Computed properties of Ca3ScNSb2 (Immm)

Ca3ScNSb2 was derived from Ca3InNSb2 (Immm) by replacing In by Sc.

How was it computed?
r2SCAN: meta-GGA DFT (VASP), gave the structure
HSE06: hybrid DFT (VASP), at the r2SCAN geometry
PBEsol: plane-wave DFT (VASP), relaxed for itself
MACE-MPA-0: machine-learned potential, relaxed for itself

Computing times, on virtual CPUs of a shared Intel Xeon server
Method | k-points | One run
r2SCAN (VASP) | 8×8×8 | not given
r2SCAN (GPAW) | 8×8×8 | 86 min on 8 CPUs
PBEsol (VASP) | 8×8×8 | not given
revTPSS (VASP) | 8×8×8 | not given
MS1 (VASP) | 8×8×8 | not given
HSE06 (VASP) | 8×8×8 | not given
M06-SX (VASP) | 4×4×4 | not given
MACE-MPA-0 | n/a | under 1 s on 1 CPU
One run is the wall time to compute the 7-atom cell from scratch, at fixed geometry with those k-points, plus any analysis of its bands, orbitals and charges, which differs between methods. HSE06 (VASP) takes its exact exchange from every second k-point along each axis.

Spin-orbit coupling is left out of the properties listed below, though the crystal holds Sb. The density of states is a broadened average over interpolated bands, and can be 20% or more from the value at the Fermi level itself.

Where are the atoms?
The crystal is orthorhombic (Immm). Its primitive cell in JSON:
{"lattice_angstrom": [[-4.5141, 0.0, 0.0], [0.0, 4.7212, 0.0], [2.2571, -2.3606, -8.0081]], "species": ["N", "Ca", "Ca", "Ca", "Sc", "Sb", "Sb"], "fractional": [[0.0, 0.5, 0.0], [0.0, 0.0, 0.0], [0.1607, 0.6607, 0.3214], [0.8393, 0.3393, 0.6786], [0.5, 0.5, 0.0], [0.3628, 0.8628, 0.7257], [0.6372, 0.1372, 0.2743]]}

What does the calculation predict?
Property | Method and value
Band gap (eV) | r2SCAN gives 0.17, HSE06 gives 0.49, PBEsol gives 0.00
Formation energy (eV/atom) | r2SCAN gives −1.384, PBEsol gives −1.239, MACE-MPA-0 gives −1.179
Volume per atom (Å³) | r2SCAN gives 24.38, PBEsol gives 23.60, MACE-MPA-0 gives 24.55
Bulk modulus (GPa) | MACE-MPA-0 gives 53
Density of states at E_F (states/eV per atom) | PBEsol gives 0.04

What is known of its stability?
At 0 K, MACE-MPA-0 finds it unstable, with imaginary vibration at the zone centre (down to 157i cm⁻¹).